Relaxed structures: PtPdAg14

One point defect at a time was put into PtPdAg14: Pt-on-Ag antisite (site 2 of 7); Ag vacancy (site 5 of 7). The perfect cell has 32 atoms. Its lattice was held, and the atoms relaxed.

PtPdAg14 (Amm2), relaxed in r2SCAN:
{"group": "Amm2", "cell": {"a": 9.456, "b": 5.799, "c": 9.901}, "sites": [["Ag", "2b", 0.5, 0, 0.3393], ["Ag", "2b", 0.5, 0, 0.8392], ["Ag", "4c", 0.2486, 0, 0.6705], ["Ag", "4c", 0.2497, 0, 0.1704], ["Ag", "4d", 0, 0.2495, 0.2517], ["Ag", "4e", 0.5, 0.25, 0.589], ["Ag", "8f", 0.2459, 0.2499, 0.9218], ["Pd", "2a", 0, 0, 0.0024], ["Pt", "2a", 0, 0, 0.5025]]}

PtPdAg14 (Amm2), relaxed in PBEsol:
{"group": "Amm2", "cell": {"a": 9.35, "b": 5.75, "c": 9.749}, "sites": [["Ag", "2b", 0.5, 0, 0.3403], ["Ag", "2b", 0.5, 0, 0.8402], ["Ag", "4c", 0.2486, 0, 0.6706], ["Ag", "4c", 0.2494, 0, 0.1705], ["Ag", "4d", 0, 0.2496, 0.2507], ["Ag", "4e", 0.5, 0.2499, 0.5901], ["Ag", "8f", 0.2465, 0.2499, 0.9218], ["Pd", "2a", 0, 0, 0.0011], ["Pt", "2a", 0, 0, 0.5012]]}

A neutral Pt-on-Ag antisite (site 2 of 7) in PtPdAg14 (Amm2), 32-atom cell, relaxed in r2SCAN:
32
Lattice="0 -5.7993 0 9.4559 0 0 0 0 9.9008" pbc="T T T"
Pt 0 -2.9 0.026
Pd 0 0 0.039
Ag 4.728 -4.352 0.898
Ag 4.728 -1.447 0.898
Ag 2.338 -2.9 1.679
Ag 7.118 -2.9 1.679
Ag 2.375 0 1.7
Ag 7.08 0 1.7
Ag 0 -4.354 2.497
Ag 0 -1.445 2.497
Ag 4.728 -2.9 3.354
Pt 4.728 0 3.359
Ag 2.341 -4.356 4.17
Ag 7.115 -4.356 4.17
Ag 2.341 -1.443 4.17
Ag 7.115 -1.443 4.17
Pd 0 -2.9 4.967
Pt 0 0 4.976
Ag 4.728 -4.36 5.812
Ag 4.728 -1.439 5.812
Ag 2.363 -2.9 6.632
Ag 7.093 -2.9 6.632
Ag 2.345 0 6.645
Ag 7.111 0 6.645
Ag 0 -4.345 7.443
Ag 0 -1.455 7.443
Ag 4.728 -2.9 8.307
Ag 4.728 0 8.309
Ag 2.326 -4.351 9.128
Ag 7.13 -4.351 9.128
Ag 2.326 -1.448 9.128
Ag 7.13 -1.448 9.128

A neutral Pt-on-Ag antisite (site 2 of 7) in PtPdAg14 (Amm2), 32-atom cell, relaxed in PBEsol:
32
Lattice="0 -5.7504 0 9.35 0 0 0 0 9.7486" pbc="T T T"
Pt 0 -2.875 0.013
Pd 0 0 0.022
Ag 4.675 -4.315 0.893
Ag 4.675 -1.435 0.893
Ag 2.317 -2.875 1.657
Ag 7.033 -2.875 1.657
Ag 2.345 0 1.673
Ag 7.005 0 1.673
Ag 0 -4.317 2.448
Ag 0 -1.434 2.448
Ag 4.675 -2.875 3.315
Pt 4.675 0 3.319
Ag 2.318 -4.319 4.106
Ag 7.032 -4.319 4.106
Ag 2.318 -1.432 4.106
Ag 7.032 -1.432 4.106
Pd 0 -2.875 4.879
Pt 0 0 4.886
Ag 4.675 -4.322 5.738
Ag 4.675 -1.429 5.738
Ag 2.335 -2.875 6.532
Ag 7.015 -2.875 6.532
Ag 2.321 0 6.542
Ag 7.029 0 6.542
Ag 0 -4.309 7.32
Ag 0 -1.441 7.32
Ag 4.675 -2.875 8.19
Ag 4.675 0 8.191
Ag 2.306 -4.314 8.987
Ag 7.044 -4.314 8.987
Ag 2.306 -1.437 8.987
Ag 7.044 -1.437 8.987

A neutral Ag vacancy (site 5 of 7) in PtPdAg14 (Amm2), 32-atom cell, relaxed in r2SCAN:
31
Lattice="0 -5.7993 0 9.4559 0 0 0 0 9.9008" pbc="T T T"
Pt 0 -2.916 0.021
Pd 0 -0.031 0.04
Ag 4.728 -4.342 0.893
Ag 4.728 -1.448 0.893
Ag 2.28 -2.875 1.698
Ag 7.176 -2.875 1.698
Ag 2.313 -0.015 1.696
Ag 7.143 -0.015 1.696
Ag 0 -4.37 2.502
Ag 4.728 -2.885 3.354
Ag 4.728 -0.004 3.357
Ag 2.255 -1.44 4.143
Ag 7.201 -1.44 4.143
Ag 2.321 -4.343 4.161
Ag 7.135 -4.343 4.161
Pt 0 -5.785 4.997
Pd 0 -2.888 4.98
Ag 4.728 -4.348 5.824
Ag 4.728 -1.448 5.82
Ag 2.361 -2.897 6.626
Ag 7.095 -2.897 6.626
Ag 2.354 -0.003 6.63
Ag 7.102 -0.003 6.63
Ag 0 -4.35 7.455
Ag 0 -1.455 7.451
Ag 4.728 -2.9 8.308
Ag 4.728 -0.001 8.309
Ag 2.327 -4.357 9.136
Ag 7.129 -4.357 9.136
Ag 2.324 -1.456 9.133
Ag 7.132 -1.456 9.133

A neutral Ag vacancy (site 5 of 7) in PtPdAg14 (Amm2), 32-atom cell, relaxed in PBEsol:
31
Lattice="0 -5.7504 0 9.35 0 0 0 0 9.7486" pbc="T T T"
Pt 0 -2.885 0.015
Pd 0 -0.029 0.028
Ag 4.675 -4.307 0.889
Ag 4.675 -1.437 0.887
Ag 2.262 -2.852 1.673
Ag 7.088 -2.852 1.673
Ag 2.286 -0.016 1.671
Ag 7.064 -0.016 1.671
Ag 0 -4.328 2.451
Ag 4.675 -2.862 3.312
Ag 4.675 -0.005 3.314
Ag 2.301 -4.308 4.097
Ag 7.05 -4.308 4.097
Ag 2.246 -1.43 4.084
Ag 7.104 -1.43 4.084
Pt 0 -5.742 4.897
Pd 0 -2.861 4.883
Ag 4.675 -4.312 5.745
Ag 4.675 -1.436 5.743
Ag 2.332 -2.873 6.526
Ag 7.018 -2.873 6.526
Ag 2.327 -0.002 6.53
Ag 7.023 -0.002 6.53
Ag 0 -4.313 7.328
Ag 0 -1.442 7.325
Ag 4.675 -2.876 8.189
Ag 4.675 0 8.19
Ag 2.304 -4.319 8.995
Ag 7.046 -4.319 8.995
Ag 2.303 -1.443 8.991
Ag 7.047 -1.443 8.991
